Crystal record: Ta2NbPS10 (Pmm2)

This crystal was modelled from Ta2NbVO10 (Pmm2; itself made from Ta2O5 by substitution) by replacing V by P, then replacing O by S.

The DFT code relaxed the cell in PBEsol, with the DFT code's soft PAW datasets, plane waves to 420 eV, Gaussian smearing of 0.1 eV. A copy was also relaxed with the machine-learned potential SevenNet-l3i5.

Computing times, on virtual CPUs of a shared Intel Xeon (Granite Rapids) server
Method | k-points | One run
PBEsol | 7×4×4 | 3.1 min on 1 CPU
r2SCAN | 7×4×4 | 2 min on 1 CPU
SevenNet-l3i5 | n/a | under 1 s on 1 CPU
One run is the wall time to compute the 14-atom cell from scratch, at fixed geometry with those k-points, plus any analysis of its bands, orbitals and charges, which differs between methods.

A machine-learned potential finds that this structure, once disturbed, distorts and gains at least 114 meV per atom. The density of states is a broadened average over interpolated bands, and can be 20% or more from the value at the Fermi level itself. The formation energy's elemental references include orthorhombic P and the S8 molecule.

The crystal is orthorhombic (Pmm2). Its primitive cell in POSCAR format:
Ta2NbPS10
1.0
4.5253 0 0
0 8.6094 0
0 0 7.7121
S P Nb Ta
10 1 1 2
Direct
0.5 0.6827 0.0472
0.5 0.3173 0.0472
0.5 0.5 0.5948
0.5 0 0.4384
0 0.707 0.3273
0 0.5 0.836
0 0.1542 0.7177
0 0.293 0.3273
0 0 0.1177
0 0.8458 0.7177
0 0.5 0.4876
0 0 0.447
0 0.7433 0.9842
0 0.2567 0.9842

Property | PBEsol | SevenNet-l3i5
Formation energy (eV/atom) | −0.404 | −0.411
Volume per atom (Å³) | 21.46 | 22.66
Density of states within 0.4 eV of E_F (states/eV per atom) | 0.43 | n/a

It has no band gap in PBEsol, and the states at the Fermi level are mainly S p.

At 0 K, SevenNet-l3i5 finds it unstable, with imaginary vibration at the zone centre (down to 318i cm⁻¹).